Relaxed structures: Cs2NaErCl6

In Cs2NaErCl6, one Er atom in 4 was replaced by Sc or La. All runs used one cell of 40 atoms, in which the atoms and the lattice relaxed.

Cs2NaErCl6 (Fm-3m), spin-polarized, relaxed in PBEsol (our DFT code):
{"group": "Fm-3m", "cell": {"a": 10.625}, "sites": [["Cl", "24e", 0, 0, 0.2563], ["Cs", "8c", 0.25, 0.25, 0.25], ["Er", "4b", 0, 0, 0.5], ["Na", "4a", 0, 0, 0]]}

Cs2NaErCl6 (Fm-3m), spin-polarized, relaxed in SOGGA (VASP):
{"group": "Fm-3m", "cell": {"a": 10.605}, "sites": [["Cl", "24e", 0, 0, 0.2563], ["Cs", "8c", 0.25, 0.25, 0.25], ["Er", "4b", 0, 0, 0.5], ["Na", "4a", 0, 0, 0]]}

Cs2NaErCl6 (Fm-3m), spin-polarized, relaxed in r2SCAN (our DFT code):
{"group": "Fm-3m", "cell": {"a": 10.711}, "sites": [["Cl", "24e", 0, 0, 0.2565], ["Cs", "8c", 0.25, 0.25, 0.25], ["Er", "4b", 0, 0, 0.5], ["Na", "4a", 0, 0, 0]]}

Sc substituting for Er in Cs2NaErCl6 (Fm-3m), 1 in 4, spin-polarized, relaxed in PBEsol (our DFT code):
{"group": "Pm-3m", "cell": {"a": 10.576}, "sites": [["Cl", "6e", 0, 0, 0.2556], ["Cl", "6f", 0.2655, 0.5, 0.5], ["Cl", "12h", 0, 0.2444, 0.5], ["Cs", "8g", 0.2516, 0.2516, 0.2516], ["Er", "3d", 0, 0, 0.5], ["Na", "1a", 0, 0, 0], ["Na", "3c", 0, 0.5, 0.5], ["Sc", "1b", 0.5, 0.5, 0.5]]}

Sc substituting for Er in Cs2NaErCl6 (Fm-3m), 1 in 4, spin-polarized, relaxed in r2SCAN (our DFT code):
{"group": "Pm-3m", "cell": {"a": 10.667}, "sites": [["Cl", "6e", 0, 0, 0.2563], ["Cl", "6f", 0.2654, 0.5, 0.5], ["Cl", "12h", 0, 0.2447, 0.5], ["Cs", "8g", 0.2517, 0.2517, 0.2517], ["Er", "3d", 0, 0, 0.5], ["Na", "1a", 0, 0, 0], ["Na", "3c", 0, 0.5, 0.5], ["Sc", "1b", 0.5, 0.5, 0.5]]}

La substituting for Er in Cs2NaErCl6 (Fm-3m), 1 in 4, spin-polarized, relaxed in PBEsol (our DFT code):
{"group": "Pm-3m", "cell": {"a": 10.704}, "sites": [["Cl", "6e", 0, 0, 0.2563], ["Cl", "6f", 0.2457, 0.5, 0.5], ["Cl", "12h", 0, 0.2416, 0.5], ["Cs", "8g", 0.2468, 0.2468, 0.2468], ["Er", "3d", 0, 0, 0.5], ["La", "1b", 0.5, 0.5, 0.5], ["Na", "1a", 0, 0, 0], ["Na", "3c", 0, 0.5, 0.5]]}

La substituting for Er in Cs2NaErCl6 (Fm-3m), 1 in 4, spin-polarized, relaxed in SOGGA (VASP):
{"group": "Pm-3m", "cell": {"a": 10.685}, "sites": [["Cl", "6e", 0, 0, 0.2563], ["Cl", "6f", 0.246, 0.5, 0.5], ["Cl", "12h", 0, 0.2416, 0.5], ["Cs", "8g", 0.2469, 0.2469, 0.2469], ["Er", "3d", 0, 0, 0.5], ["La", "1b", 0.5, 0.5, 0.5], ["Na", "1a", 0, 0, 0], ["Na", "3c", 0, 0.5, 0.5]]}

La substituting for Er in Cs2NaErCl6 (Fm-3m), 1 in 4, spin-polarized, relaxed in r2SCAN (our DFT code):
{"group": "Pm-3m", "cell": {"a": 10.795}, "sites": [["Cl", "6e", 0, 0, 0.2567], ["Cl", "6f", 0.2451, 0.5, 0.5], ["Cl", "12h", 0, 0.2416, 0.5], ["Cs", "8g", 0.2473, 0.2473, 0.2473], ["Er", "3d", 0, 0, 0.5], ["La", "1b", 0.5, 0.5, 0.5], ["Na", "1a", 0, 0, 0], ["Na", "3c", 0, 0.5, 0.5]]}
